Computed properties of YIr2Al3 (P6/mmm)

The starting structure is a calculated one from the Alexandria database (agm002196107).

Method
r2SCAN: meta-GGA DFT (our DFT code), gave the structure
PBEsol: plane-wave DFT (our DFT code), relaxed for itself

Computing times, on virtual CPUs of a shared AMD EPYC server
Method | k-points | One run
r2SCAN (our DFT code) | 8×8×9 | 34 s on 1 CPU
PBEsol (our DFT code) | 8×8×9 | 17 s on 1 CPU
LAK (VASP) | 8×8×9 | not given
HSE06 (our DFT code) | 7×7×7 | 33 s on 4 CPUs
HSEsol (our DFT code) | 7×7×7 | 38 s on 4 CPUs
One run is the wall time to compute the 6-atom cell from scratch, at fixed geometry with those k-points, plus any analysis of its bands, orbitals and charges, which differs between methods.

The plasma energy is the unscreened one, from the bands' slopes on the Fermi surface, which was sampled on a fine grid of its own, and not on the k-mesh. It is not the plasmon's energy, which is shifted by transitions between bands. Among metals that have been measured, Drude fits to optical data mostly come within 10% of such values for simple and noble metals. They are up to about 40% lower for transition metals and their compounds, and lower still for strongly correlated ones. The mean over directions is a root mean square, and can be far from the value in any one direction: here the values in the basal plane and along c differ by a factor of up to 1.8. Spin-orbit coupling can matter with Ir: in tests on metals with 5d elements, it lowered the plasma energy by 5% typically and 17% at most. The resistivity is only the part that phonons cause in a perfect, ordered crystal, by the Boltzmann equation with harmonic phonons and no thermal expansion. In tests, half of 74 compounds measured 1.1 to 2 times r2SCAN's value, or 1.2 to 2.1 times PBEsol's, in part from their defects. A quarter measured more, carbides often several times as much, and a few about a third less than was computed. Spin-orbit coupling is left out, and can matter with Ir: in tests with Ta, W, Re, Ir and Pt, leaving it out put the resistivity 4 to 36% low. The mean over directions is the inverse of the mean conductivity, and is near a polycrystal's value.

Properties
Property | Method and value
Formation energy (eV/atom) | r2SCAN gives −0.910, PBEsol gives −0.807
Volume per atom (Å³) | r2SCAN gives 17.05, PBEsol gives 16.85
Resistivity from phonons at 300 K (mean over directions), in μΩ cm | r2SCAN gives 21.8, PBEsol gives 22.1
Drude plasma energy (mean over directions), in eV | r2SCAN gives 5.14, PBEsol gives 5.06

It has no band gap in r2SCAN. It has none in HSE06 or HSEsol either.

Stability
At 0 K, r2SCAN finds no imaginary vibration in a supercell of 72 atoms.

Structure
The crystal is hexagonal (P6/mmm). Its primitive cell in POSCAR format:
YIr2Al3
1.0
5.3903 0 0
-2.6952 4.6682 0
0 0 4.0654
Al Y Ir
3 1 2
Direct
0.5 0 0.5
0.5 0.5 0.5
0 0.5 0.5
0 0 0
0.3333 0.6667 0
0.6667 0.3333 0